Relaxed structures: GaAlNP

In GaAlNP, one Ga atom in 8 was replaced by Zn or Sn. All runs used one cell of 32 atoms, in which the atoms and the lattice relaxed.

GaAlNP (Pmm2), relaxed in LDA (CP2K):
{"group": "Pmm2", "cell": {"a": 3.461, "b": 3.507, "c": 4.868}, "sites": [["Al", "1d", 0.5, 0.5, 0.5538], ["Ga", "1a", 0, 0, 0.9559], ["N", "1b", 0, 0.5, 0.737], ["P", "1c", 0.5, 0, 0.2533]]}

Zn substituting for Ga in GaAlNP (Pmm2), 1 in 8, relaxed in PBE (VASP):
{"group": "Fmm2", "cell": {"a": 13.737, "b": 14.313, "c": 10.077}, "sites": [["Al", "16e", 0.1243, 0.1268, 0.224], ["Al", "16e", 0.1251, 0.1243, 0.7236], ["Ga", "4a", 0, 0, 0.5226], ["Ga", "8b", 0.25, 0.25, 0.0226], ["Ga", "8c", 0, 0.2498, 0.0233], ["Ga", "8d", 0.2465, 0, 0.0217], ["N", "8c", 0, 0.1244, 0.6291], ["N", "8c", 0, 0.1319, 0.1355], ["N", "16e", 0.2496, 0.1249, 0.1302], ["P", "8d", 0.1193, 0, 0.8698], ["P", "8d", 0.1262, 0, 0.3696], ["P", "16e", 0.1253, 0.2491, 0.8717], ["Zn", "4a", 0, 0, 0.0357]]}

Zn substituting for Ga in GaAlNP (Pmm2), 1 in 8, relaxed in LDA (CP2K):
{"group": "Fmm2", "cell": {"a": 13.534, "b": 14.046, "c": 9.912}, "sites": [["Al", "16e", 0.1244, 0.1265, 0.2235], ["Al", "16e", 0.1251, 0.1241, 0.7234], ["Ga", "4a", 0, 0, 0.5227], ["Ga", "8b", 0.25, 0.25, 0.0232], ["Ga", "8c", 0, 0.2499, 0.5233], ["Ga", "8d", 0.2463, 0, 0.0217], ["N", "8c", 0, 0.1244, 0.6285], ["N", "8c", 0, 0.1313, 0.1346], ["N", "16e", 0.2496, 0.1247, 0.1295], ["P", "8d", 0.1182, 0, 0.8711], ["P", "8d", 0.1263, 0, 0.3703], ["P", "16e", 0.1254, 0.2492, 0.872], ["Zn", "4a", 0, 0, 0.0382]]}

Sn substituting for Ga in GaAlNP (Pmm2), 1 in 8, relaxed in PBE (VASP):
{"group": "Fmm2", "cell": {"a": 14.07, "b": 14.486, "c": 9.924}, "sites": [["Al", "16e", 0.1247, 0.1265, 0.7208], ["Al", "16e", 0.1271, 0.1274, 0.2261], ["Ga", "4a", 0, 0, 0.5213], ["Ga", "8b", 0.25, 0.25, 0.0225], ["Ga", "8c", 0, 0.2457, 0.5224], ["Ga", "8d", 0.2473, 0, 0.5254], ["N", "8c", 0, 0.1233, 0.6308], ["N", "8c", 0, 0.1333, 0.1359], ["N", "16e", 0.2495, 0.1256, 0.6313], ["P", "8d", 0.1245, 0, 0.3707], ["P", "8d", 0.1327, 0, 0.8655], ["P", "16e", 0.125, 0.2487, 0.8739], ["Sn", "4a", 0, 0, 0.0239]]}

Sn substituting for Ga in GaAlNP (Pmm2), 1 in 8, relaxed in LDA (CP2K):
{"group": "Fmm2", "cell": {"a": 13.876, "b": 14.215, "c": 9.757}, "sites": [["Al", "16e", 0.1247, 0.1267, 0.7204], ["Al", "16e", 0.1269, 0.1272, 0.2257], ["Ga", "4a", 0, 0, 0.5219], ["Ga", "8b", 0.25, 0.25, 0.0231], ["Ga", "8c", 0, 0.2459, 0.5226], ["Ga", "8d", 0.2472, 0, 0.5262], ["N", "8c", 0, 0.1234, 0.6306], ["N", "8c", 0, 0.1319, 0.1347], ["N", "16e", 0.2496, 0.1255, 0.631], ["P", "8d", 0.1246, 0, 0.3716], ["P", "8d", 0.1328, 0, 0.8664], ["P", "16e", 0.1251, 0.2487, 0.8744], ["Sn", "4a", 0, 0, 0.0216]]}
